LiFeI4 (I-4)

LiFeI4 was modelled from LiFeCl4 (I-4) by replacing Cl by I.

Method
r2SCAN: meta-GGA DFT (our DFT code), gave the structure
HSE06: hybrid DFT (our DFT code), relaxed for itself
PBEsol: plane-wave DFT (our DFT code), relaxed for itself

Computing times, on virtual CPUs of a shared AMD EPYC server
Method | k-points | One run
r2SCAN (our DFT code) | 6×6×6 | 2.8 min on 1 CPU
PBEsol (our DFT code) | 6×6×6 | 90 s on 1 CPU
LAK (VASP) | 6×6×6 | not given
HLE17 (VASP) | 6×6×6 | not given
HSE06 (our DFT code) | 4×4×4 | 88 s on 4 CPUs
HISS (our DFT code) | 3×3×3 | 82 s on 2 CPUs
One run is the wall time to compute the 6-atom cell from scratch, at fixed geometry with those k-points, plus any analysis of its bands, orbitals and charges, which differs between methods. Semilocal runs correct the energies, forces and stresses of HSE06 (our DFT code) and HISS (our DFT code) for a coarse k-mesh, and a single run's time leaves them out.

Spin-orbit coupling is left out of the properties listed below, though the crystal holds I. The formation energy's elemental references include the I2 molecule. Bulk LiFeI4 was computed with parallel spins. At its relaxed geometry under PBEsol, the lower of two antiparallel starts ends about 35 meV per magnetic atom lower, so the moment, gap and stability given are not the ground state's.

Structure
The crystal is tetragonal (I-4). Its primitive cell in extended XYZ format, in Å:
6
Lattice="-3.2109 3.2109 5.8794 3.2109 -3.2109 5.8794 3.2109 3.2109 -5.8794" pbc="T T T"
Li 0 0 0
I -1.447 1.666 7.382
I 1.666 1.447 4.377
I 4.658 1.545 1.503
I 1.545 1.764 -1.503
Fe 3.211 0 2.94

Properties
Band gap (eV): r2SCAN gives 1.16, HSE06 gives 2.34, PBEsol gives 0.33
Formation energy (eV/atom): r2SCAN gives −0.850, HSE06 gives −0.842, PBEsol gives −0.664
Spin moment per atom (μB): r2SCAN gives 0.83, HSE06 gives 0.83, PBEsol gives 0.83
Volume per atom (Å³): r2SCAN gives 40.41, HSE06 gives 43.21, PBEsol gives 37.12

In r2SCAN the valence edge is mainly I p; the conduction edge is mainly Fe d. PBEsol+DMFT in the program w2dynamics has no result, as it moved more charge than its fixed density allows.

Stability
At 0 K, r2SCAN finds no imaginary vibration at the zone centre.